In2Al6P5As3 (P3m1)

The starting structure is that of AlP (P6_3mc), with 3/8 of the P replaced by As and 1/4 of the Al replaced by In in one ordered arrangement.

Method
Structure relaxed by r2SCAN in the program VASP. Also run on that structure: the hybrid HSE06 (VASP). Relaxed separately: PBEsol (VASP).

Computing times, on virtual CPUs of a shared Intel Xeon server
Method | k-points | One run
r2SCAN (VASP) | 7×7×1 | not given
r2SCAN (GPAW) | 7×7×1 | 11 min on 8 CPUs
PBEsol (VASP) | 7×7×1 | not given
rSCAN (VASP) | 7×7×1 | not given
HLE17 (VASP) | 7×7×1 | not given
HSE06 (VASP) | 8×8×1 | not given
M06-SX (VASP) | 4×4×1 | not given
One run is the wall time to compute the 16-atom cell from scratch, at fixed geometry with those k-points, plus any analysis of its bands, orbitals and charges, which differs between methods. HSE06 (VASP) takes its exact exchange from every second k-point along each axis.

The formation energy's elemental references include orthorhombic P.

Properties
Band gap (eV): r2SCAN gives 1.16, HSE06 gives 1.55, PBEsol gives 0.74
Formation energy (eV/atom): r2SCAN gives −0.587, PBEsol gives −0.412
Volume per atom (Å³): r2SCAN gives 22.60, PBEsol gives 22.53
Harmonic-mean electron mass (m_e): r2SCAN gives 0.386, PBEsol gives 0.364

In r2SCAN the gap is indirect; the valence edge is mainly As p. HLE17 in the program VASP disagrees on the harmonic-mean electron mass, giving 0.198 m_e.

Stability
At 0 K, the machine-learned potential PET-OMAD-S finds no imaginary vibration in a supercell of 64 atoms.

Structure
data_In2Al6P5As3
_symmetry_space_group_name_H-M 'P3m1'
_symmetry_Int_Tables_number 156
_cell_length_a 3.985
_cell_length_b 3.985
_cell_length_c 26.292
_cell_angle_alpha 90
_cell_angle_beta 90
_cell_angle_gamma 120
loop_
_atom_site_label
_atom_site_fract_x
_atom_site_fract_y
_atom_site_fract_z
Al1 0 0 0.9972
Al2 0.3333 0.6667 0.123
Al3 0 0 0.2414
Al4 0 0 0.5074
Al5 0.3333 0.6667 0.6261
Al6 0.3333 0.6667 0.8784
P1 0.3333 0.6667 0.2135
P2 0 0 0.5979
P3 0.3333 0.6667 0.716
P4 0 0 0.8503
P5 0.3333 0.6667 0.969
As1 0 0 0.0909
As2 0 0 0.3343
As3 0.3333 0.6667 0.4758
In1 0.3333 0.6667 0.3759
In2 0 0 0.753